YAgPb (P63/mmc)

This crystal was modelled from CeCuPb (P63/mmc) by replacing Ce by Y, then replacing Cu by Ag.

Structure relaxed by r2SCAN in our DFT code. Relaxed separately: the hybrid HSE06 (our DFT code) and PBEsol (our DFT code).

Computing times, on virtual CPUs of a shared AMD EPYC server
Method | k-points | One run
r2SCAN (our DFT code) | 9×9×5 | 40 s on 1 CPU
r2SCAN (VASP) | 9×9×5 | not given
PBEsol (our DFT code) | 9×9×5 | 30 s on 1 CPU
r2SCAN+rVV10 (our DFT code) | 9×9×5 | 81 s on 1 CPU
HSE06 (our DFT code) | 7×7×4 | 47 s on 4 CPUs
HSE12s+SOC (our DFT code) | 7×7×4 | 2.3 min on 12 CPUs
One run is the wall time to compute the 6-atom cell from scratch, at fixed geometry with those k-points, plus any analysis of its bands, orbitals and charges, which differs between methods.

A machine-learned potential finds that this structure, once disturbed, distorts and gains at least 53 meV per atom. HSE06 tends to make a metal's bands too wide and its moments too large, so a GGA is often nearer to measurement. The density of states is a broadened average over interpolated bands, and can be 20% or more from the value at the Fermi level itself.

The crystal is hexagonal (P63/mmc). Its primitive cell in JSON:
{"lattice_angstrom": [[4.8084, 0.0, 0.0], [-2.4042, 4.1642, 0.0], [0.0, 0.0, 7.4224]], "species": ["Ag", "Ag", "Y", "Y", "Pb", "Pb"], "fractional": [[0.3333, 0.6667, 0.25], [0.6667, 0.3333, 0.75], [0.0, 0.0, 0.0], [0.0, 0.0, 0.5], [0.3333, 0.6667, 0.75], [0.6667, 0.3333, 0.25]]}

Property | Method and value
Formation energy (eV/atom) | r2SCAN gives −0.470, HSE06 gives −0.491, PBEsol gives −0.425
Volume per atom (Å³) | r2SCAN gives 24.77, HSE06 gives 24.81, PBEsol gives 23.83
Bulk modulus (GPa) | HSE06 gives 67, PBEsol gives 71
Density of states at E_F (states/eV per atom) | r2SCAN gives 0.37, HSE06 gives 0.28, PBEsol gives 0.60
Shear modulus (GPa) | HSE06 gives 38, PBEsol gives 35

It has no band gap in r2SCAN. It has none in HSE06 or HSE12s+SOC either. The machine-learned potential SevenNet-0 disagrees on the shear modulus, giving 19 GPa. r2SCAN-L in the program VASP has no result, as it failed a test of convergence.

At 0 K, PBEsol finds it unstable, with imaginary vibration at the zone centre (down to 87i cm⁻¹).